Relaxed structures: PbBr2

Biaxial strain was applied to PbBr2 in the (001) plane. Positive strain is tensile. The atoms and the rest of the lattice relaxed, so that the only stress is the imposed one.

PbBr2 (Cmce), +1% biaxial strain in the (001) plane, relaxed in r2SCAN+rVV10 (VASP):
{"group": "Cmce", "cell": {"a": 4.503, "b": 7.601, "c": 12.746}, "sites": [["Br", "8f", 0, 0.1633, 0.3708], ["Pb", "4a", 0, 0, 0]]}

PbBr2 (Cmce), +1% biaxial strain in the (001) plane, relaxed in LDA (CP2K):
{"group": "Cmce", "cell": {"a": 4.359, "b": 7.392, "c": 12.417}, "sites": [["Br", "8f", 0, 0.1638, 0.3667], ["Pb", "4a", 0, 0, 0]]}

PbBr2 (Cmce), +2% biaxial strain in the (001) plane, relaxed in r2SCAN+rVV10 (VASP):
{"group": "Cmce", "cell": {"a": 4.548, "b": 7.676, "c": 12.59}, "sites": [["Br", "8f", 0, 0.1634, 0.3715], ["Pb", "4a", 0, 0, 0]]}

PbBr2 (Cmce), +2% biaxial strain in the (001) plane, relaxed in rev-vdW-DF2 (VASP):
{"group": "Cmce", "cell": {"a": 4.553, "b": 7.677, "c": 12.638}, "sites": [["Br", "8f", 0, 0.1632, 0.8702], ["Pb", "4b", 0, 0, 0.5]]}

PbBr2 (Cmce), +2% biaxial strain in the (001) plane, relaxed in LDA (CP2K):
{"group": "Cmce", "cell": {"a": 4.402, "b": 7.465, "c": 12.275}, "sites": [["Br", "8f", 0, 0.1638, 0.3673], ["Pb", "4a", 0, 0, 0]]}

PbBr2 (Cmce), +3% biaxial strain in the (001) plane, relaxed in r2SCAN+rVV10 (VASP):
{"group": "Cmce", "cell": {"a": 4.592, "b": 7.751, "c": 12.434}, "sites": [["Br", "8f", 0, 0.1634, 0.3722], ["Pb", "4a", 0, 0, 0]]}

PbBr2 (Cmce), +3% biaxial strain in the (001) plane, relaxed in rev-vdW-DF2 (VASP):
{"group": "Cmce", "cell": {"a": 4.597, "b": 7.752, "c": 12.484}, "sites": [["Br", "8f", 0, 0.1633, 0.3709], ["Pb", "4a", 0, 0, 0]]}

PbBr2 (Cmce), +3% biaxial strain in the (001) plane, relaxed in LDA (CP2K):
{"group": "Cmce", "cell": {"a": 4.445, "b": 7.538, "c": 12.128}, "sites": [["Br", "8f", 0, 0.1638, 0.368], ["Pb", "4a", 0, 0, 0]]}

PbBr2 (Cmce), +3% biaxial strain in the (001) plane, other dimensions held, relaxed in r2SCAN+rVV10 (VASP):
{"group": "Cmce", "cell": {"a": 4.592, "b": 7.751, "c": 12.889}, "sites": [["Br", "8f", 0, 0.1636, 0.3756], ["Pb", "4a", 0, 0, 0]]}

PbBr2 (Cmce), +3% biaxial strain in the (001) plane, other dimensions held, relaxed in rev-vdW-DF2 (VASP):
{"group": "Cmce", "cell": {"a": 4.597, "b": 7.752, "c": 12.927}, "sites": [["Br", "8f", 0, 0.1634, 0.3742], ["Pb", "4a", 0, 0, 0]]}

PbBr2 (Cmce), +3% biaxial strain in the (001) plane, other dimensions held, relaxed in LDA (CP2K):
{"group": "Cmce", "cell": {"a": 4.445, "b": 7.538, "c": 12.555}, "sites": [["Br", "8f", 0, 0.1639, 0.3712], ["Pb", "4a", 0, 0, 0]]}
